Ta5WCr4 (P4/mmm)

Ta5WCr4 was built from Ta5WMo4 (P4/mmm) by replacing Mo by Cr.

Method
Structure relaxed by r2SCAN in a DFT program. Relaxed separately: the hybrid HISS, PBEsol and the machine-learned potential MACE-MPA-0.

Computing times, on virtual CPUs of a shared AMD EPYC server
Method | k-points | One run
r2SCAN | 9×9×2 | 43 s on 1 CPU
PBEsol | 9×9×2 | 35 s on 1 CPU
r2SCAN+rVV10 | 9×9×2 | 28 s on 1 CPU
HISS | 9×9×2 | 69 s on 4 CPUs
MACE-MPA-0 | n/a | under 1 s on 1 CPU
One run is the wall time to compute the 10-atom cell from scratch, at fixed geometry with those k-points, plus any analysis of its bands, orbitals and charges, which differs between methods.

r2SCAN: This metal's shear constants change too much with the k-mesh or smearing to give. The properties listed below are for a state with no moment on Cr. HISS tends to make a metal's bands too wide and its moments too large, so a GGA is often nearer to measurement. HISS is a doubly range-separated hybrid on PBE, with exact exchange only at middle range. The density of states is a broadened average over interpolated bands, and can be 20% or more from the value at the Fermi level itself.

Structure
The crystal is tetragonal (P4/mmm). Its primitive cell in POSCAR format:
Ta5WCr4
1.0
3.1151 0 0
0 3.1151 0
0 0 15.5856
Cr Ta W
4 5 1
Direct
0.5 0.5 0.0982
0.5 0.5 0.9018
0.5 0.5 0.2953
0.5 0.5 0.7047
0 0 0
0 0 0.1962
0 0 0.8038
0 0 0.3925
0 0 0.6075
0.5 0.5 0.5

Properties
Property | r2SCAN | HISS | PBEsol | MACE-MPA-0
Formation energy (eV/atom) | 0.078 | n/a | −0.018 | −0.033
Volume per atom (Å³) | 15.12 | 15.02 | 14.84 | 15.43
Bulk modulus (GPa) | 234 | n/a | 240 | 256
Density of states at E_F (states/eV per atom) | 0.99 | 0.68 | 0.97 | n/a
Shear modulus (GPa) | n/a | n/a | 66 | 93
Debye temperature from elasticity (K) | n/a | n/a | 291 | 347
Highest phonon at Γ (cm⁻¹) | n/a | n/a | 284 | 266

It has no band gap in r2SCAN, and the states at the Fermi level are mainly Cr d and Ta d. It has none in HISS either.

Stability
At 0 K, PBEsol finds no imaginary vibration at the zone centre. In r2SCAN it is unstable against its elements.